Relaxed structures: TaC

The outermost plane of Ta on both faces of a (110) film of TaC was replaced by V, Zr or Nb. The film has 12 atoms in its cell. They relaxed, at the in-plane lattice that an earlier step gave it.

A (110) film of TaC, about 10 Å thick, relaxed in PBE (VASP):
12
Lattice="3.1671 0 0 0 4.4789 0 0 0 20.9177" pbc="T T F"
C 1.584 0 6.485
Ta 1.584 2.239 6.681
Ta 0 0 7.979
C 0 2.239 8.067
Ta 1.584 2.239 9.641
C 1.584 0 9.672
C 0 2.239 11.246
Ta 0 0 11.277
C 1.584 0 12.851
Ta 1.584 2.239 12.938
Ta 0 0 14.237
C 0 2.239 14.433

A (110) film of TaC, about 10 Å thick, with V for the outermost Ta, relaxed in PBE (VASP):
12
Lattice="3.1671 0 0 0 4.4789 0 0 0 20.9482" pbc="T T F"
C 1.584 0 6.58
V 1.584 2.239 6.832
Ta 0 0 7.974
C 0 2.239 8.057
C 1.584 0 9.702
Ta 1.584 2.239 9.653
C 0 2.239 11.246
Ta 0 0 11.295
C 1.584 0 12.891
Ta 1.584 2.239 12.974
V 0 0 14.116
C 0 2.239 14.368

A (110) film of TaC, about 10 Å thick, with Zr for the outermost Ta, relaxed in PBE (VASP):
12
Lattice="3.1671 0 0 0 4.4789 0 0 0 20.9482" pbc="T T F"
Zr 1.584 2.239 6.523
C 1.584 0 6.581
Ta 0 0 8.028
C 0 2.239 8.067
C 1.584 0 9.694
Ta 1.584 2.239 9.653
Ta 0 0 11.295
C 0 2.239 11.254
C 1.584 0 12.881
Ta 1.584 2.239 12.92
Zr 0 0 14.425
C 0 2.239 14.367

A (110) film of TaC, about 10 Å thick, with Nb for the outermost Ta, relaxed in PBE (VASP):
12
Lattice="3.1671 0 0 0 4.4789 0 0 0 20.9482" pbc="T T F"
C 1.584 0 6.51
Nb 1.584 2.239 6.699
Ta 0 0 7.989
C 0 2.239 8.085
C 1.584 0 9.691
Ta 1.584 2.239 9.652
Ta 0 0 11.297
C 0 2.239 11.257
C 1.584 0 12.863
Ta 1.584 2.239 12.959
Nb 0 0 14.249
C 0 2.239 14.438
